Relaxed structures: Ga3Al3P4N2

Biaxial strain was applied to Ga3Al3P4N2 in the (11-20) plane. Positive strain is tensile. The atoms and the rest of the lattice relaxed, so that the only stress is the imposed one.

Ga3Al3P4N2 (P3m1), relaxed in PBEsol+D3(BJ)-ATM (our DFT code):
{"group": "P3m1", "cell": {"a": 3.572, "c": 17.883}, "sites": [["Al", "1a", 0, 0, 0.5008], ["Al", "1c", "2/3", "1/3", 0.3176], ["Al", "1c", "2/3", "1/3", 0.8187], ["Ga", "1a", 0, 0, 0.0009], ["Ga", "1b", "1/3", "2/3", 0.1824], ["Ga", "1b", "1/3", "2/3", 0.6839], ["N", "1b", "1/3", "2/3", 0.292], ["N", "1b", "1/3", "2/3", 0.7938], ["P", "1a", 0, 0, 0.1302], ["P", "1a", 0, 0, 0.6316], ["P", "1c", "2/3", "1/3", 0.4484], ["P", "1c", "2/3", "1/3", 0.9498]]}

Ga3Al3P4N2 (P3m1), relaxed in r2SCAN+D4 (our DFT code):
{"group": "P3m1", "cell": {"a": 3.596, "c": 17.922}, "sites": [["Al", "1a", 0, 0, 0.5005], ["Al", "1c", "2/3", "1/3", 0.3181], ["Al", "1c", "2/3", "1/3", 0.8194], ["Ga", "1a", 0, 0, 0.0007], ["Ga", "1b", "1/3", "2/3", 0.1818], ["Ga", "1b", "1/3", "2/3", 0.6833], ["N", "1b", "1/3", "2/3", 0.2916], ["N", "1b", "1/3", "2/3", 0.7932], ["P", "1a", 0, 0, 0.1305], ["P", "1a", 0, 0, 0.6316], ["P", "1c", "2/3", "1/3", 0.449], ["P", "1c", "2/3", "1/3", 0.9503]]}

Ga3Al3P4N2 (P3m1), relaxed in PBE0 (VASP):
{"group": "P3m1", "cell": {"a": 3.6, "c": 17.982}, "sites": [["Al", "1a", 0, 0, 0.5005], ["Al", "1c", "2/3", "1/3", 0.3184], ["Al", "1c", "2/3", "1/3", 0.8194], ["Ga", "1a", 0, 0, 0.0006], ["Ga", "1b", "1/3", "2/3", 0.1822], ["Ga", "1b", "1/3", "2/3", 0.6833], ["N", "1b", "1/3", "2/3", 0.2917], ["N", "1b", "1/3", "2/3", 0.7928], ["P", "1a", 0, 0, 0.1307], ["P", "1a", 0, 0, 0.6313], ["P", "1c", "2/3", "1/3", 0.4491], ["P", "1c", "2/3", "1/3", 0.95]]}

Ga3Al3P4N2 (P3m1), -1.2% biaxial strain in the (11-20) plane, relaxed in HSE06 (our DFT code):
{"group": "Cm", "cell": {"a": 6.176, "b": 3.639, "c": 17.783, "beta": 90.0}, "sites": [["Al", "2a", 0.0024, 0, 0.5002], ["Al", "2a", 0.1648, 0.5, 0.819], ["Al", "2a", 0.1649, 0.5, 0.3181], ["Ga", "2a", 0.0024, 0, 0.0003], ["Ga", "2a", 0.3337, 0, 0.6832], ["Ga", "2a", 0.3339, 0, 0.1822], ["N", "2a", 0.3344, 0, 0.7933], ["N", "2a", 0.3346, 0, 0.2922], ["P", "2a", 0.1664, 0.5, 0.4492], ["P", "2a", 0.1664, 0.5, 0.95], ["P", "2a", 0.4979, 0.5, 0.6314], ["P", "2a", 0.4981, 0.5, 0.1308]]}

Ga3Al3P4N2 (P3m1), -1.2% biaxial strain in the (11-20) plane, relaxed in PBEsol (Quantum ESPRESSO):
{"group": "Cm", "cell": {"a": 6.158, "b": 3.63, "c": 17.777, "beta": 90.0}, "sites": [["Al", "2a", 0.0027, 0, 0.5005], ["Al", "2a", 0.1655, 0.5, 0.8185], ["Al", "2a", 0.1657, 0.5, 0.3176], ["Ga", "2a", 0.0031, 0, 0.0006], ["Ga", "2a", 0.3333, 0, 0.6834], ["Ga", "2a", 0.3337, 0, 0.1821], ["N", "2a", 0.334, 0, 0.7938], ["N", "2a", 0.3342, 0, 0.2923], ["P", "2a", 0.1665, 0.5, 0.4489], ["P", "2a", 0.1666, 0.5, 0.9501], ["P", "2a", 0.4972, 0.5, 0.1305], ["P", "2a", 0.4973, 0.5, 0.6317]]}

Ga3Al3P4N2 (P3m1), -1.2% biaxial strain in the (11-20) plane, relaxed in r2SCAN (our DFT code):
{"group": "Cm", "cell": {"a": 6.176, "b": 3.638, "c": 17.758, "beta": 90.0}, "sites": [["Al", "2a", 0.0023, 0, 0.5002], ["Al", "2a", 0.1648, 0.5, 0.8192], ["Al", "2a", 0.1649, 0.5, 0.3179], ["Ga", "2a", 0.0023, 0, 0.0004], ["Ga", "2a", 0.3338, 0, 0.6831], ["Ga", "2a", 0.334, 0, 0.1816], ["N", "2a", 0.3344, 0, 0.7935], ["N", "2a", 0.3346, 0, 0.292], ["P", "2a", 0.1663, 0.5, 0.4492], ["P", "2a", 0.1664, 0.5, 0.9505], ["P", "2a", 0.498, 0.5, 0.6317], ["P", "2a", 0.4982, 0.5, 0.1307]]}

Ga3Al3P4N2 (P3m1), -1.2% biaxial strain in the (11-20) plane, relaxed in PBEsol+D3(BJ)-ATM (our DFT code):
{"group": "Cm", "cell": {"a": 6.113, "b": 3.605, "c": 17.668, "beta": 90.0}, "sites": [["Al", "2a", 0.0031, 0, 0.5006], ["Al", "2a", 0.1657, 0.5, 0.8184], ["Al", "2a", 0.166, 0.5, 0.3173], ["Ga", "2a", 0.0035, 0, 0.0006], ["Ga", "2a", 0.333, 0, 0.6837], ["Ga", "2a", 0.3335, 0, 0.1822], ["N", "2a", 0.3337, 0, 0.7943], ["N", "2a", 0.3341, 0, 0.2925], ["P", "2a", 0.1668, 0.5, 0.4485], ["P", "2a", 0.1668, 0.5, 0.9498], ["P", "2a", 0.4969, 0.5, 0.6317], ["P", "2a", 0.497, 0.5, 0.1303]]}

Ga3Al3P4N2 (P3m1), -1.2% biaxial strain in the (11-20) plane, relaxed in r2SCAN+D4 (our DFT code):
{"group": "Cm", "cell": {"a": 6.153, "b": 3.624, "c": 17.707, "beta": 90.0}, "sites": [["Al", "2a", 0.0024, 0, 0.5003], ["Al", "2a", 0.165, 0.5, 0.8192], ["Al", "2a", 0.1652, 0.5, 0.3178], ["Ga", "2a", 0.0024, 0, 0.0004], ["Ga", "2a", 0.3337, 0, 0.6832], ["Ga", "2a", 0.3339, 0, 0.1816], ["N", "2a", 0.3342, 0, 0.7937], ["N", "2a", 0.3345, 0, 0.2921], ["P", "2a", 0.1664, 0.5, 0.4491], ["P", "2a", 0.1664, 0.5, 0.9504], ["P", "2a", 0.4979, 0.5, 0.6317], ["P", "2a", 0.4981, 0.5, 0.1306]]}

Ga3Al3P4N2 (P3m1), -1.2% biaxial strain in the (11-20) plane, relaxed in PBE0 (VASP):
{"group": "Cm", "cell": {"a": 6.163, "b": 3.631, "c": 17.771, "beta": 90.0}, "sites": [["Al", "2a", 0.0024, 0, 0.5002], ["Al", "2a", 0.1649, 0.5, 0.8191], ["Al", "2a", 0.1651, 0.5, 0.3182], ["Ga", "2a", 0.0023, 0, 0.0003], ["Ga", "2a", 0.3336, 0, 0.6831], ["Ga", "2a", 0.3339, 0, 0.1821], ["N", "2a", 0.3345, 0, 0.7933], ["N", "2a", 0.3347, 0, 0.2922], ["P", "2a", 0.1663, 0.5, 0.9501], ["P", "2a", 0.1664, 0.5, 0.4492], ["P", "2a", 0.4978, 0.5, 0.6314], ["P", "2a", 0.4981, 0.5, 0.1308]]}

Ga3Al3P4N2 (P3m1), -2.4% biaxial strain in the (11-20) plane, relaxed in HSE06 (our DFT code):
{"group": "Cm", "cell": {"a": 6.101, "b": 3.671, "c": 17.567, "beta": 90.0}, "sites": [["Al", "2a", 0.0057, 0, 0.4999], ["Al", "2a", 0.1638, 0.5, 0.8188], ["Al", "2a", 0.1643, 0.5, 0.3179], ["Ga", "2a", 0.0056, 0, 0], ["Ga", "2a", 0.3333, 0, 0.683], ["Ga", "2a", 0.3339, 0, 0.182], ["N", "2a", 0.3349, 0, 0.7937], ["N", "2a", 0.3355, 0, 0.2927], ["P", "2a", 0.1666, 0.5, 0.9502], ["P", "2a", 0.1666, 0.5, 0.4494], ["P", "2a", 0.4947, 0.5, 0.6315], ["P", "2a", 0.4952, 0.5, 0.1309]]}

Ga3Al3P4N2 (P3m1), -2.4% biaxial strain in the (11-20) plane, relaxed in PBEsol (Quantum ESPRESSO):
{"group": "Cm", "cell": {"a": 6.083, "b": 3.663, "c": 17.561, "beta": 90.0}, "sites": [["Al", "2a", 0.0064, 0, 0.5002], ["Al", "2a", 0.165, 0.5, 0.8182], ["Al", "2a", 0.1656, 0.5, 0.3174], ["Ga", "2a", 0.0064, 0, 0.0002], ["Ga", "2a", 0.3324, 0, 0.6832], ["Ga", "2a", 0.3334, 0, 0.1819], ["N", "2a", 0.3341, 0, 0.7943], ["N", "2a", 0.3349, 0, 0.2928], ["P", "2a", 0.1669, 0.5, 0.9502], ["P", "2a", 0.1671, 0.5, 0.4491], ["P", "2a", 0.4936, 0.5, 0.6318], ["P", "2a", 0.4942, 0.5, 0.1306]]}

Ga3Al3P4N2 (P3m1), -2.4% biaxial strain in the (11-20) plane, relaxed in r2SCAN (our DFT code):
{"group": "Cm", "cell": {"a": 6.101, "b": 3.669, "c": 17.543, "beta": 90.0}, "sites": [["Al", "2a", 0.0053, 0, 0.5], ["Al", "2a", 0.1638, 0.5, 0.819], ["Al", "2a", 0.1642, 0.5, 0.3177], ["Ga", "2a", 0.0052, 0, 0], ["Ga", "2a", 0.3336, 0, 0.6829], ["Ga", "2a", 0.3341, 0, 0.1814], ["N", "2a", 0.3348, 0, 0.794], ["N", "2a", 0.3353, 0, 0.2925], ["P", "2a", 0.1664, 0.5, 0.4494], ["P", "2a", 0.1664, 0.5, 0.9506], ["P", "2a", 0.4951, 0.5, 0.6318], ["P", "2a", 0.4956, 0.5, 0.1308]]}

Ga3Al3P4N2 (P3m1), -2.4% biaxial strain in the (11-20) plane, relaxed in PBEsol+D3(BJ)-ATM (our DFT code):
{"group": "Cm", "cell": {"a": 6.039, "b": 3.638, "c": 17.454, "beta": 90.0}, "sites": [["Al", "2a", 0.0074, 0, 0.5003], ["Al", "2a", 0.1652, 0.5, 0.8181], ["Al", "2a", 0.1661, 0.5, 0.317], ["Ga", "2a", 0.0072, 0, 0.0002], ["Ga", "2a", 0.3316, 0, 0.6835], ["Ga", "2a", 0.3331, 0, 0.182], ["N", "2a", 0.3336, 0, 0.7948], ["N", "2a", 0.3347, 0, 0.2931], ["P", "2a", 0.1673, 0.5, 0.95], ["P", "2a", 0.1678, 0.5, 0.4487], ["P", "2a", 0.4925, 0.5, 0.6318], ["P", "2a", 0.4935, 0.5, 0.1304]]}

Ga3Al3P4N2 (P3m1), -2.4% biaxial strain in the (11-20) plane, relaxed in r2SCAN+D4 (our DFT code):
{"group": "Cm", "cell": {"a": 6.079, "b": 3.656, "c": 17.492, "beta": 90.0}, "sites": [["Al", "2a", 0.0055, 0, 0.5], ["Al", "2a", 0.1641, 0.5, 0.8189], ["Al", "2a", 0.1646, 0.5, 0.3176], ["Ga", "2a", 0.0055, 0, 0], ["Ga", "2a", 0.3333, 0, 0.683], ["Ga", "2a", 0.334, 0, 0.1814], ["N", "2a", 0.3345, 0, 0.7942], ["N", "2a", 0.3351, 0, 0.2926], ["P", "2a", 0.1665, 0.5, 0.4493], ["P", "2a", 0.1666, 0.5, 0.9505], ["P", "2a", 0.4948, 0.5, 0.6318], ["P", "2a", 0.4954, 0.5, 0.1307]]}

Ga3Al3P4N2 (P3m1), -2.4% biaxial strain in the (11-20) plane, relaxed in PBE0 (VASP):
{"group": "Cm", "cell": {"a": 6.088, "b": 3.663, "c": 17.555, "beta": 90.0}, "sites": [["Al", "2a", 0.0057, 0, 0.5], ["Al", "2a", 0.164, 0.5, 0.8189], ["Al", "2a", 0.1646, 0.5, 0.318], ["Ga", "2a", 0.0054, 0, 0], ["Ga", "2a", 0.333, 0, 0.6829], ["Ga", "2a", 0.3339, 0, 0.1819], ["N", "2a", 0.3349, 0, 0.7937], ["N", "2a", 0.3356, 0, 0.2927], ["P", "2a", 0.1665, 0.5, 0.9503], ["P", "2a", 0.1667, 0.5, 0.4494], ["P", "2a", 0.4944, 0.5, 0.6315], ["P", "2a", 0.4953, 0.5, 0.1308]]}

Ga3Al3P4N2 (P3m1), -3.6% biaxial strain in the (11-20) plane, relaxed in HSE06 (our DFT code):
{"group": "Cm", "cell": {"a": 6.026, "b": 3.707, "c": 17.351, "beta": 90.0}, "sites": [["Al", "2a", 0.01, 0, 0.4996], ["Al", "2a", 0.1634, 0.5, 0.8184], ["Al", "2a", 0.1643, 0.5, 0.3177], ["Ga", "2a", 0.0096, 0, 0.9996], ["Ga", "2a", 0.332, 0, 0.6827], ["Ga", "2a", 0.3332, 0, 0.1817], ["N", "2a", 0.3349, 0, 0.7942], ["N", "2a", 0.336, 0, 0.2932], ["P", "2a", 0.1673, 0.5, 0.9504], ["P", "2a", 0.1676, 0.5, 0.4497], ["P", "2a", 0.4902, 0.5, 0.6317], ["P", "2a", 0.4914, 0.5, 0.131]]}

Ga3Al3P4N2 (P3m1), -3.6% biaxial strain in the (11-20) plane, relaxed in PBEsol (Quantum ESPRESSO):
{"group": "Cm", "cell": {"a": 6.008, "b": 3.698, "c": 17.345, "beta": 90.0}, "sites": [["Al", "2a", 0.0115, 0, 0.4999], ["Al", "2a", 0.1649, 0.5, 0.8179], ["Al", "2a", 0.1662, 0.5, 0.3171], ["Ga", "2a", 0.0108, 0, 0.9998], ["Ga", "2a", 0.3304, 0, 0.683], ["Ga", "2a", 0.3324, 0, 0.1817], ["N", "2a", 0.3338, 0, 0.7949], ["N", "2a", 0.3354, 0, 0.2933], ["P", "2a", 0.1677, 0.5, 0.9504], ["P", "2a", 0.1686, 0.5, 0.4494], ["P", "2a", 0.4883, 0.5, 0.6319], ["P", "2a", 0.4899, 0.5, 0.1307]]}

Ga3Al3P4N2 (P3m1), -3.6% biaxial strain in the (11-20) plane, relaxed in r2SCAN (our DFT code):
{"group": "Cm", "cell": {"a": 6.026, "b": 3.704, "c": 17.327, "beta": 90.0}, "sites": [["Al", "2a", 0.0094, 0, 0.4997], ["Al", "2a", 0.1634, 0.5, 0.8187], ["Al", "2a", 0.1642, 0.5, 0.3175], ["Ga", "2a", 0.009, 0, 0.9997], ["Ga", "2a", 0.3326, 0, 0.6826], ["Ga", "2a", 0.3337, 0, 0.1811], ["N", "2a", 0.3347, 0, 0.7944], ["N", "2a", 0.3357, 0, 0.293], ["P", "2a", 0.1669, 0.5, 0.9508], ["P", "2a", 0.1671, 0.5, 0.4497], ["P", "2a", 0.4911, 0.5, 0.6319], ["P", "2a", 0.4921, 0.5, 0.1309]]}

Ga3Al3P4N2 (P3m1), -3.6% biaxial strain in the (11-20) plane, relaxed in PBEsol+D3(BJ)-ATM (our DFT code):
{"group": "Cm", "cell": {"a": 5.965, "b": 3.675, "c": 17.239, "beta": 90.0}, "sites": [["Al", "2a", 0.0135, 0, 0.5], ["Al", "2a", 0.1649, 0.5, 0.8177], ["Al", "2a", 0.1669, 0.5, 0.3167], ["Ga", "2a", 0.0121, 0, 0.9998], ["Ga", "2a", 0.3289, 0, 0.6833], ["Ga", "2a", 0.3317, 0, 0.1818], ["N", "2a", 0.3329, 0, 0.7954], ["N", "2a", 0.3351, 0, 0.2936], ["P", "2a", 0.1686, 0.5, 0.9501], ["P", "2a", 0.1702, 0.5, 0.449], ["P", "2a", 0.4863, 0.5, 0.632], ["P", "2a", 0.4888, 0.5, 0.1306]]}

Ga3Al3P4N2 (P3m1), -3.6% biaxial strain in the (11-20) plane, relaxed in r2SCAN+D4 (our DFT code):
{"group": "Cm", "cell": {"a": 6.004, "b": 3.691, "c": 17.277, "beta": 90.0}, "sites": [["Al", "2a", 0.0098, 0, 0.4997], ["Al", "2a", 0.1637, 0.5, 0.8186], ["Al", "2a", 0.1647, 0.5, 0.3173], ["Ga", "2a", 0.0094, 0, 0.9997], ["Ga", "2a", 0.3322, 0, 0.6827], ["Ga", "2a", 0.3334, 0, 0.1812], ["N", "2a", 0.3344, 0, 0.7946], ["N", "2a", 0.3356, 0, 0.2931], ["P", "2a", 0.1672, 0.5, 0.9507], ["P", "2a", 0.1674, 0.5, 0.4496], ["P", "2a", 0.4905, 0.5, 0.6319], ["P", "2a", 0.4917, 0.5, 0.1308]]}

Ga3Al3P4N2 (P3m1), -3.6% biaxial strain in the (11-20) plane, relaxed in PBE0 (VASP):
{"group": "Cm", "cell": {"a": 6.013, "b": 3.698, "c": 17.339, "beta": 90.0}, "sites": [["Al", "2a", 0.0101, 0, 0.4997], ["Al", "2a", 0.1637, 0.5, 0.8185], ["Al", "2a", 0.1647, 0.5, 0.3177], ["Ga", "2a", 0.0092, 0, 0.9996], ["Ga", "2a", 0.3319, 0, 0.6827], ["Ga", "2a", 0.3331, 0, 0.1816], ["N", "2a", 0.335, 0, 0.7942], ["N", "2a", 0.3361, 0, 0.2931], ["P", "2a", 0.167, 0.5, 0.9504], ["P", "2a", 0.1676, 0.5, 0.4497], ["P", "2a", 0.4901, 0.5, 0.6317], ["P", "2a", 0.4914, 0.5, 0.131]]}

Ga3Al3P4N2 (P3m1), -3.6% biaxial strain in the (11-20) plane, other dimensions held, relaxed in HSE06 (our DFT code):
{"group": "Cm", "cell": {"a": 6.026, "b": 3.609, "c": 17.351, "beta": 90.0}, "sites": [["Al", "2a", 0.0066, 0, 0.5], ["Al", "2a", 0.1651, 0.5, 0.8184], ["Al", "2a", 0.1658, 0.5, 0.3175], ["Ga", "2a", 0.0062, 0, 0.0001], ["Ga", "2a", 0.332, 0, 0.6834], ["Ga", "2a", 0.3328, 0, 0.1823], ["N", "2a", 0.3336, 0, 0.7945], ["N", "2a", 0.3344, 0, 0.2934], ["P", "2a", 0.1675, 0.5, 0.9497], ["P", "2a", 0.1679, 0.5, 0.4489], ["P", "2a", 0.4936, 0.5, 0.6313], ["P", "2a", 0.4945, 0.5, 0.1306]]}

Ga3Al3P4N2 (P3m1), -3.6% biaxial strain in the (11-20) plane, other dimensions held, relaxed in PBEsol (Quantum ESPRESSO):
{"group": "Cm", "cell": {"a": 6.008, "b": 3.599, "c": 17.345, "beta": 90.0}, "sites": [["Al", "2a", 0.0077, 0, 0.5003], ["Al", "2a", 0.1659, 0.5, 0.8178], ["Al", "2a", 0.1668, 0.5, 0.3169], ["Ga", "2a", 0.0073, 0, 0.0003], ["Ga", "2a", 0.3308, 0, 0.6836], ["Ga", "2a", 0.3322, 0, 0.1822], ["N", "2a", 0.333, 0, 0.7952], ["N", "2a", 0.334, 0, 0.2936], ["P", "2a", 0.168, 0.5, 0.9497], ["P", "2a", 0.1688, 0.5, 0.4485], ["P", "2a", 0.4923, 0.5, 0.6316], ["P", "2a", 0.4933, 0.5, 0.1303]]}

Ga3Al3P4N2 (P3m1), -3.6% biaxial strain in the (11-20) plane, other dimensions held, relaxed in r2SCAN (our DFT code):
{"group": "Cm", "cell": {"a": 6.026, "b": 3.609, "c": 17.327, "beta": 90.0}, "sites": [["Al", "2a", 0.0064, 0, 0.5], ["Al", "2a", 0.165, 0.5, 0.8186], ["Al", "2a", 0.1656, 0.5, 0.3173], ["Ga", "2a", 0.0059, 0, 0.0001], ["Ga", "2a", 0.3323, 0, 0.6832], ["Ga", "2a", 0.3331, 0, 0.1816], ["N", "2a", 0.3335, 0, 0.7947], ["N", "2a", 0.3342, 0, 0.2932], ["P", "2a", 0.1673, 0.5, 0.9502], ["P", "2a", 0.1677, 0.5, 0.4489], ["P", "2a", 0.494, 0.5, 0.6316], ["P", "2a", 0.4949, 0.5, 0.1305]]}

Ga3Al3P4N2 (P3m1), -3.6% biaxial strain in the (11-20) plane, other dimensions held, relaxed in PBEsol+D3(BJ)-ATM (our DFT code):
{"group": "Cm", "cell": {"a": 5.965, "b": 3.572, "c": 17.239, "beta": 90.0}, "sites": [["Al", "2a", 0.0097, 0, 0.5004], ["Al", "2a", 0.1657, 0.5, 0.8177], ["Al", "2a", 0.1671, 0.5, 0.3166], ["Ga", "2a", 0.0083, 0, 0.0003], ["Ga", "2a", 0.3293, 0, 0.684], ["Ga", "2a", 0.3313, 0, 0.1824], ["N", "2a", 0.3323, 0, 0.7957], ["N", "2a", 0.3338, 0, 0.2938], ["P", "2a", 0.1689, 0.5, 0.9494], ["P", "2a", 0.1707, 0.5, 0.4481], ["P", "2a", 0.4906, 0.5, 0.6316], ["P", "2a", 0.4923, 0.5, 0.1301]]}

Ga3Al3P4N2 (P3m1), -3.6% biaxial strain in the (11-20) plane, other dimensions held, relaxed in r2SCAN+D4 (our DFT code):
{"group": "Cm", "cell": {"a": 6.004, "b": 3.596, "c": 17.277, "beta": 90.0}, "sites": [["Al", "2a", 0.0066, 0, 0.5001], ["Al", "2a", 0.1652, 0.5, 0.8186], ["Al", "2a", 0.1659, 0.5, 0.3172], ["Ga", "2a", 0.0061, 0, 0.0001], ["Ga", "2a", 0.3321, 0, 0.6834], ["Ga", "2a", 0.333, 0, 0.1817], ["N", "2a", 0.3333, 0, 0.7949], ["N", "2a", 0.3342, 0, 0.2933], ["P", "2a", 0.1674, 0.5, 0.9501], ["P", "2a", 0.1679, 0.5, 0.4487], ["P", "2a", 0.4937, 0.5, 0.6316], ["P", "2a", 0.4946, 0.5, 0.1304]]}

Ga3Al3P4N2 (P3m1), -3.6% biaxial strain in the (11-20) plane, other dimensions held, relaxed in PBE0 (VASP):
{"group": "Cm", "cell": {"a": 6.013, "b": 3.601, "c": 17.339, "beta": 90.0}, "sites": [["Al", "2a", 0.0066, 0, 0.5001], ["Al", "2a", 0.1653, 0.5, 0.8185], ["Al", "2a", 0.166, 0.5, 0.3175], ["Ga", "2a", 0.006, 0, 0.0001], ["Ga", "2a", 0.3319, 0, 0.6833], ["Ga", "2a", 0.3328, 0, 0.1821], ["N", "2a", 0.3337, 0, 0.7945], ["N", "2a", 0.3345, 0, 0.2933], ["P", "2a", 0.1674, 0.5, 0.9498], ["P", "2a", 0.1679, 0.5, 0.4489], ["P", "2a", 0.4935, 0.5, 0.6313], ["P", "2a", 0.4945, 0.5, 0.1306]]}
